Ti6In6PN2 (C2/m)

This crystal was modelled from Ti2In2N (R-3m) by replacing 33.3% of the N by P in an ordered pattern.

How was it computed?
VASP relaxed the cell in r2SCAN, with PBE PAW potentials (N, P, Ti_sv, In_d), a 520 eV cutoff, Gaussian smearing of 0.1 eV. A copy was also relaxed with PBEsol (VASP).

Computing times, on virtual CPUs of a shared AMD EPYC server
Method | k-points | One run
r2SCAN (VASP) | 10×10×5 | not given
r2SCAN (GPAW) | 10×10×5 | 97 min on 8 CPUs
PBEsol (VASP) | 10×10×5 | not given
One run is the wall time to compute the 15-atom cell from scratch, at fixed geometry with those k-points, plus any analysis of its bands, orbitals and charges, which differs between methods.

The formation energy's elemental references include orthorhombic P. The density of states is a broadened average over interpolated bands, and can be 20% or more from the value at the Fermi level itself.

Where are the atoms?
The crystal is monoclinic (C2/m). Its primitive cell in POSCAR format:
Ti6In6PN2
1.0
0.0005 5.6037 -0.0009
4.8532 -2.8014 -0.0009
-1.6149 -0.9324 -9.7862
P N Ti In
1 2 6 6
Direct
0 0 0
0.3334 0.6666 0
0.6666 0.3334 0
0.0389 0.4039 0.117
0.4039 0.0389 0.117
0.6741 0.6741 0.1177
0.3259 0.3259 0.8823
0.5961 0.9611 0.883
0.9611 0.5961 0.883
0.5578 0.5578 0.6445
0.8806 0.2069 0.6446
0.2069 0.8806 0.6446
0.7931 0.1194 0.3554
0.1194 0.7931 0.3554
0.4422 0.4422 0.3555

What is known of its stability?
At 0 K, the machine-learned potential PET-OMAD-S finds no imaginary vibration in a supercell of 60 atoms. Its r2SCAN energy of mixing from Ti2In2N and Ti2In2P in the R-3m structure is +20 meV/atom.

What does the calculation predict?
Property | Method and value
Formation energy (eV/atom) | r2SCAN gives −0.820, PBEsol gives −0.804
Volume per atom (Å³) | r2SCAN gives 17.74, PBEsol gives 17.27
Density of states within 0.4 eV of E_F (states/eV per atom) | r2SCAN gives 0.53, PBEsol gives 0.56

It has no band gap in r2SCAN, and the states at the Fermi level are mainly Ti d.